Triclinic CaMgO4 from first principles

This crystal was derived from MgO2 (Pa-3) by replacing 50% of the Mg by Ca in an ordered pattern, then rearranging the Ca and Mg atoms into a pattern of space group P-1.

How was it computed?
The geometry is from HSE06 (VASP, 520 eV cutoff) under symmetry constraints. Values from r2SCAN (VASP) and the machine-learned potential MACE-MPA-0 follow a separate relaxation.

Computing times, on virtual CPUs of a shared Intel Xeon server
Method | k-points | One run
HSE06 (VASP) | 2×2×2 | 4.8 min on 16 CPUs
r2SCAN (VASP) | 4×4×4 | 3.1 min on 12 CPUs
TM (VASP) | 4×4×4 | 4.2 min on 6 CPUs
N12-SX (VASP) | 2×2×3 | 4.2 min on 16 CPUs
MACE-MPA-0 | n/a | 1 s on 1 CPU
One run is the wall time to compute the 24-atom cell from scratch, at fixed geometry with those k-points, plus any analysis of its bands, orbitals and charges, which differs between methods. Semilocal runs correct the energies, forces and stresses of HSE06 (VASP) for a coarse k-mesh, and a single run's time leaves them out.

The HSE06 k-mesh is coarse, which can put its gap about 0.05 eV off.

Where are the atoms?
The crystal is triclinic, P-1 (No. 2), with a = 7.220 Å, b = 7.223 Å, c = 7.231 Å, α = 60.1°, β = 60.6°, γ = 60.7°. Its sites are O 2i (0.381, 0.218, 0.217), 2i (0.137, 0.301, 0.258), 2i (0.211, 0.849, 0.223), 2i (0.329, 0.606, 0.280), 2i (0.238, 0.190, 0.701), 2i (0.279, 0.322, 0.772), 2i (0.781, 0.314, 0.126), 2i (0.688, 0.219, 0.375); Ca 1a (0, 0, 0), 1b (0, 0, 1/2), 1d (1/2, 0, 0), 1g (0, 1/2, 1/2); Mg 1h (1/2, 1/2, 1/2), 1f (1/2, 0, 1/2), 1c (0, 1/2, 0), 1e (1/2, 1/2, 0).

What does the calculation predict?
Property | Method and value
Band gap (eV) | HSE06 gives 5.67, r2SCAN gives 3.90
Formation energy (eV/atom) | HSE06 gives −1.849, r2SCAN gives −1.999, MACE-MPA-0 gives −1.947
Volume per atom (Å³) | HSE06 gives 11.22, r2SCAN gives 11.18, MACE-MPA-0 gives 11.59
Bulk modulus (GPa) | MACE-MPA-0 gives 110

In HSE06 the gap is indirect; the valence edge is mainly O p; the conduction edge is mainly O p and Ca d.

What is known of its stability?
At 0 K, MACE-MPA-0 finds no imaginary vibration at the zone centre. In HSE06 another ordering, of space group P21/c, lies 13 meV/atom lower.